Relaxed structures: EuMg2Sb2

One point defect at a time was put into EuMg2Sb2: Mg vacancy; Mg-on-Eu antisite; Kr interstitial. The perfect cell has 30 atoms. Its lattice was held, and the atoms relaxed.

EuMg2Sb2 (P-3m1), spin-polarized, relaxed in PBEsol (our DFT code):
{"group": "P-3m1", "cell": {"a": 4.669, "c": 7.503}, "sites": [["Eu", "1a", 0, 0, 0], ["Mg", "2d", "1/3", "2/3", 0.633], ["Sb", "2d", "1/3", "2/3", 0.2456]]}

EuMg2Sb2 (P-3m1), spin-polarized, relaxed in r2SCAN (VASP):
{"group": "P-3m1", "cell": {"a": 4.699, "c": 7.686}, "sites": [["Eu", "1a", 0, 0, 0], ["Mg", "2d", "1/3", "2/3", 0.3697], ["Sb", "2d", "1/3", "2/3", 0.748]]}

A neutral Mg vacancy in EuMg2Sb2 (P-3m1), 30-atom cell, spin-polarized, relaxed in PBEsol (our DFT code):
{"group": "P31m", "cell": {"a": 8.087, "c": 15.006}, "sites": [["Eu", "3c", 0, 0.6646, 0.4974], ["Eu", "3c", 0, 0.671, 0.0063], ["Mg", "1a", 0, 0, 0.6831], ["Mg", "2b", "1/3", "2/3", 0.1788], ["Mg", "2b", "1/3", "2/3", 0.686], ["Mg", "3c", 0, 0.3178, 0.3099], ["Mg", "3c", 0, 0.3344, 0.8181], ["Sb", "1a", 0, 0, 0.3889], ["Sb", "1a", 0, 0, 0.8775], ["Sb", "2b", "1/3", "2/3", 0.3748], ["Sb", "2b", "1/3", "2/3", 0.8802], ["Sb", "3c", 0, 0.3321, 0.121], ["Sb", "3c", 0, 0.3342, 0.6231]]}

A neutral Mg vacancy in EuMg2Sb2 (P-3m1), 30-atom cell, spin-polarized, relaxed in r2SCAN (VASP):
{"group": "P31m", "cell": {"a": 8.139, "c": 15.373}, "sites": [["Eu", "3c", 0, 0.6654, 0.4971], ["Eu", "3c", 0, 0.673, 0.0072], ["Mg", "1a", 0, 0, 0.6844], ["Mg", "2b", "1/3", "2/3", 0.1813], ["Mg", "2b", "1/3", "2/3", 0.6869], ["Mg", "3c", 0, 0.318, 0.3086], ["Mg", "3c", 0, 0.3347, 0.8168], ["Sb", "1a", 0, 0, 0.385], ["Sb", "1a", 0, 0, 0.8742], ["Sb", "2b", "1/3", "2/3", 0.3723], ["Sb", "2b", "1/3", "2/3", 0.8768], ["Sb", "3c", 0, 0.3343, 0.6261], ["Sb", "3c", 0, 0.3361, 0.1236]]}

A neutral Mg-on-Eu antisite in EuMg2Sb2 (P-3m1), 30-atom cell, spin-polarized, relaxed in PBEsol (our DFT code):
{"group": "P-31m", "cell": {"a": 8.087, "c": 15.006}, "sites": [["Eu", "1b", 0, 0, 0.5], ["Eu", "2c", "1/3", "2/3", 0], ["Eu", "2d", "1/3", "2/3", 0.5], ["Mg", "1a", 0, 0, 0], ["Mg", "6k", 0, 0.33, 0.6866], ["Mg", "6k", 0, 0.3377, 0.1809], ["Sb", "6k", 0, 0.3245, 0.8814], ["Sb", "6k", 0, 0.3355, 0.3756]]}

A neutral Mg-on-Eu antisite in EuMg2Sb2 (P-3m1), 30-atom cell, spin-polarized, relaxed in r2SCAN (VASP):
{"group": "P-31m", "cell": {"a": 8.139, "c": 15.373}, "sites": [["Eu", "1b", 0, 0, 0.5], ["Eu", "2c", "1/3", "2/3", 0], ["Eu", "2d", "1/3", "2/3", 0.5], ["Mg", "1a", 0, 0, 0], ["Mg", "6k", 0, 0.3301, 0.6878], ["Mg", "6k", 0, 0.3371, 0.1819], ["Sb", "6k", 0, 0.3245, 0.8784], ["Sb", "6k", 0, 0.3354, 0.372]]}

A neutral Kr interstitial in EuMg2Sb2 (P-3m1), 30-atom cell, spin-polarized, relaxed in PBEsol (our DFT code):
{"group": "P-31m", "cell": {"a": 8.087, "c": 15.006}, "sites": [["Eu", "2e", 0, 0, 0.253], ["Eu", "4h", "1/3", "2/3", 0.2529], ["Kr", "1a", 0, 0, 0], ["Mg", "6k", 0, 0.3332, 0.4336], ["Mg", "6k", 0, 0.3429, 0.9304], ["Sb", "6k", 0, 0.3331, 0.6263], ["Sb", "6k", 0, 0.3376, 0.1311]]}

A neutral Kr interstitial in EuMg2Sb2 (P-3m1), 30-atom cell, spin-polarized, relaxed in r2SCAN (VASP):
{"group": "P-31m", "cell": {"a": 8.139, "c": 15.373}, "sites": [["Eu", "2e", 0, 0, 0.2533], ["Eu", "4h", "1/3", "2/3", 0.2531], ["Kr", "1a", 0, 0, 0], ["Mg", "6k", 0, 0.3333, 0.4351], ["Mg", "6k", 0, 0.3424, 0.9315], ["Sb", "6k", 0, 0.3331, 0.623], ["Sb", "6k", 0, 0.3388, 0.1281]]}
